Relaxed structures: In2AlSb3

In In2AlSb3, every Sb atom was replaced by N or As. Each began in the structure of In2AlSb3, and the atoms and the lattice relaxed within its symmetry.

In2AlSb3 (P3m1), relaxed in LDA (VASP):
{"group": "P3m1", "cell": {"a": 4.492, "c": 21.959}, "sites": [["Al", "1a", 0, 0, 0.8292], ["Al", "1c", "2/3", "1/3", 0.6715], ["In", "1a", 0, 0, 0.3355], ["In", "1b", "1/3", "2/3", 0.5066], ["In", "1b", "1/3", "2/3", 0.9929], ["In", "1c", "2/3", "1/3", 0.1642], ["Sb", "1a", 0, 0, 0.2086], ["Sb", "1a", 0, 0, 0.708], ["Sb", "1b", "1/3", "2/3", 0.3798], ["Sb", "1b", "1/3", "2/3", 0.8654], ["Sb", "1c", "2/3", "1/3", 0.0374], ["Sb", "1c", "2/3", "1/3", 0.551]]}

In2AlN3 (P3m1), relaxed in PBE (our DFT code):
{"group": "P3m1", "cell": {"a": 3.412, "c": 16.911}, "sites": [["Al", "1a", 0, 0, 0.8208], ["Al", "1c", "2/3", "1/3", 0.675], ["In", "1a", 0, 0, 0.3383], ["In", "1b", "1/3", "2/3", 0.5153], ["In", "1b", "1/3", "2/3", 0.9835], ["In", "1c", "2/3", "1/3", 0.1611], ["N", "1a", 0, 0, 0.2101], ["N", "1a", 0, 0, 0.7085], ["N", "1b", "1/3", "2/3", 0.3873], ["N", "1b", "1/3", "2/3", 0.8529], ["N", "1c", "2/3", "1/3", 0.033], ["N", "1c", "2/3", "1/3", 0.5642]]}

In2AlN3 (P3m1), relaxed in r2SCAN (our DFT code):
{"group": "P3m1", "cell": {"a": 3.38, "c": 16.78}, "sites": [["Al", "1a", 0, 0, 0.8208], ["Al", "1c", "2/3", "1/3", 0.6748], ["In", "1a", 0, 0, 0.3381], ["In", "1b", "1/3", "2/3", 0.515], ["In", "1b", "1/3", "2/3", 0.9836], ["In", "1c", "2/3", "1/3", 0.161], ["N", "1a", 0, 0, 0.2102], ["N", "1a", 0, 0, 0.7086], ["N", "1b", "1/3", "2/3", 0.3873], ["N", "1b", "1/3", "2/3", 0.8533], ["N", "1c", "2/3", "1/3", 0.0332], ["N", "1c", "2/3", "1/3", 0.5641]]}

In2AlAs3 (P3m1), relaxed in PBE (our DFT code):
{"group": "P3m1", "cell": {"a": 4.264, "c": 20.95}, "sites": [["Al", "1a", 0, 0, 0.8269], ["Al", "1c", "2/3", "1/3", 0.6728], ["As", "1a", 0, 0, 0.209], ["As", "1a", 0, 0, 0.708], ["As", "1b", "1/3", "2/3", 0.382], ["As", "1b", "1/3", "2/3", 0.8619], ["As", "1c", "2/3", "1/3", 0.0359], ["As", "1c", "2/3", "1/3", 0.5548], ["In", "1a", 0, 0, 0.3363], ["In", "1b", "1/3", "2/3", 0.5093], ["In", "1b", "1/3", "2/3", 0.9899], ["In", "1c", "2/3", "1/3", 0.1631]]}

In2AlAs3 (P3m1), relaxed in LDA (VASP):
{"group": "P3m1", "cell": {"a": 4.175, "c": 20.465}, "sites": [["Al", "1a", 0, 0, 0.8278], ["Al", "1c", "2/3", "1/3", 0.6725], ["As", "1a", 0, 0, 0.2088], ["As", "1a", 0, 0, 0.708], ["As", "1b", "1/3", "2/3", 0.3813], ["As", "1b", "1/3", "2/3", 0.8629], ["As", "1c", "2/3", "1/3", 0.0364], ["As", "1c", "2/3", "1/3", 0.5536], ["In", "1a", 0, 0, 0.336], ["In", "1b", "1/3", "2/3", 0.5083], ["In", "1b", "1/3", "2/3", 0.9909], ["In", "1c", "2/3", "1/3", 0.1636]]}

In2AlAs3 (P3m1), held on the lattice of In2AlSb3, relaxed in PBE (our DFT code):
{"group": "P3m1", "cell": {"a": 4.596, "c": 22.536}, "sites": [["Al", "1a", 0, 0, 0.825], ["Al", "1c", "2/3", "1/3", 0.671], ["As", "1a", 0, 0, 0.2088], ["As", "1a", 0, 0, 0.7081], ["As", "1b", "1/3", "2/3", 0.382], ["As", "1b", "1/3", "2/3", 0.8621], ["As", "1c", "2/3", "1/3", 0.0357], ["As", "1c", "2/3", "1/3", 0.5545], ["In", "1a", 0, 0, 0.3376], ["In", "1b", "1/3", "2/3", 0.5104], ["In", "1b", "1/3", "2/3", 0.9907], ["In", "1c", "2/3", "1/3", 0.1641]]}

In2AlAs3 (P3m1), held on the lattice of In2AlSb3, relaxed in r2SCAN (our DFT code):
{"group": "P3m1", "cell": {"a": 4.546, "c": 22.269}, "sites": [["Al", "1a", 0, 0, 0.8255], ["Al", "1c", "2/3", "1/3", 0.6707], ["As", "1a", 0, 0, 0.2089], ["As", "1a", 0, 0, 0.7081], ["As", "1b", "1/3", "2/3", 0.3816], ["As", "1b", "1/3", "2/3", 0.8629], ["As", "1c", "2/3", "1/3", 0.0361], ["As", "1c", "2/3", "1/3", 0.5538], ["In", "1a", 0, 0, 0.3373], ["In", "1b", "1/3", "2/3", 0.5097], ["In", "1b", "1/3", "2/3", 0.9912], ["In", "1c", "2/3", "1/3", 0.1642]]}
